Relaxed structures: Pt2Al9

Films of Pt2Al9 with (001) faces were cut to different thicknesses. Each has the bulk's composition, and bare surfaces. The in-plane lattice was held at the bulk's, and all atoms relaxed.

The (001) surface of Pt2Al9 (P21/c), 4.4 Å film, relaxed in PBEsol (VASP):
11
Lattice="6.3824 0 0 0 6.3633 0 0 0 17.0583" pbc="T T F"
Al 2.206 4.536 6.508
Al 6.1 3.646 6.616
Pt 4.452 5.41 7.227
Al 5.502 1.201 7.956
Al 3.967 3.363 8.436
Al 2.661 0 8.529
Al 1.355 3 8.623
Al 6.202 5.162 9.102
Pt 0.87 0.953 9.831
Al 5.605 2.717 10.442
Al 3.116 1.827 10.551

The (001) surface of Pt2Al9 (P21/c), 8.8 Å film, relaxed in PBEsol (VASP):
22
Lattice="6.3824 0 0 0 6.3633 0 0 0 21.4726" pbc="T T F"
Al 6.034 3.575 6.488
Al 2.442 4.188 6.75
Pt 4.522 5.377 7.528
Al 5.452 1.343 7.904
Al 0.524 5.395 8.181
Al 2.845 0.673 8.312
Al 1.195 2.84 8.767
Al 4.038 3.416 8.966
Pt 0.811 0.694 10.002
Al 4.865 5.938 10.177
Al 1.713 4.741 10.602
Al 3.08 1.559 10.87
Al 6.31 2.756 11.296
Pt 3.981 3.875 11.47
Al 0.754 0.234 12.507
Al 3.598 6.022 12.705
Al 1.947 3.854 13.161
Al 4.268 2.214 13.291
Al 5.722 4.525 13.569
Pt 0.27 2.196 13.944
Al 2.35 1.006 14.722
Al 5.141 0.393 14.985

The (001) surface of Pt2Al9 (P21/c), 13.2 Å film, relaxed in PBEsol (VASP):
33
Lattice="6.3824 0 0 0 6.3633 0 0 0 25.8868" pbc="T T F"
Al 5.888 3.535 6.54
Al 2.209 4.505 6.604
Pt 4.445 5.483 7.203
Al 5.218 1.364 8.185
Al 2.66 0.261 8.38
Al 1.382 2.797 8.433
Al 0.183 5.244 8.492
Al 3.904 3.788 8.886
Pt 0.776 0.83 9.984
Al 3.062 1.753 10.646
Al 6.145 3.088 10.559
Al 1.708 4.918 10.81
Al 4.927 6.283 10.837
Pt 3.985 4.007 11.484
Al 0.907 0.626 12.574
Al 4.588 1.857 12.941
Al 2.131 3.182 12.943
Al 6.056 4.506 12.946
Al 3.355 5.738 13.313
Pt 0.278 2.357 14.403
Al 5.718 0.08 15.05
Al 2.554 1.445 15.077
Al 1.201 4.61 15.241
Al 4.5 3.276 15.328
Pt 3.486 5.533 15.903
Al 0.358 2.576 17
Al 4.079 1.12 17.395
Al 2.881 3.566 17.454
Al 1.603 6.103 17.506
Al 5.427 5 17.701
Pt 6.2 0.88 18.684
Al 2.053 1.858 19.282
Al 4.756 2.828 19.347
